Ru3PtNiSi5 (P4mm)

This crystal was built from Co3PtNiSi5 (P4mm; itself made from CoSi by substitution) by replacing Co by Ru.

PBE: plane-wave DFT, gave the structure
PET-OMat-S: machine-learned potential, relaxed for itself

Computing times, on virtual CPUs of a shared Intel Xeon (Granite Rapids) server
Method | k-points | One run
PBE | 11×11×2 | 65 s on 1 CPU
r2SCAN | 11×11×2 | 68 s on 1 CPU
PET-OMat-S | n/a | under 1 s on 1 CPU
One run is the wall time to compute the 10-atom cell from scratch, at fixed geometry with those k-points, plus any analysis of its bands, orbitals and charges, which differs between methods.

A machine-learned potential finds that this structure, once disturbed, distorts and gains at least 70 meV per atom. The density of states is a broadened average over interpolated bands, and can be 20% or more from the value at the Fermi level itself. The properties listed below are for a state with no moment on Ni.

{"space_group": "P4mm (No. 99)", "abc_angstrom": [2.959, 2.959, 14.637], "angles": [90, 90, 90], "sites": [["Si", "1b", 0.5, 0.5, 0.0955], ["Si", "1b", 0.5, 0.5, 0.2952], ["Si", "1b", 0.5, 0.5, 0.5161], ["Si", "1b", 0.5, 0.5, 0.6978], ["Si", "1b", 0.5, 0.5, 0.8968], ["Ru", "1a", 0, 0, 0.9972], ["Ru", "1a", 0, 0, 0.1981], ["Ru", "1a", 0, 0, 0.7964], ["Ni", "1a", 0, 0, 0.6071], ["Pt", "1a", 0, 0, 0.3998]]}

Property | Method and value
Formation energy (eV/atom) | PBE gives −0.455, PET-OMat-S gives −0.446
Volume per atom (Å³) | PBE gives 12.82, PET-OMat-S gives 12.80
Density of states at E_F (states/eV per atom) | PBE gives 0.25

It has no band gap in PBE.

At 0 K, PET-OMat-S finds a vibration that is very soft or unstable.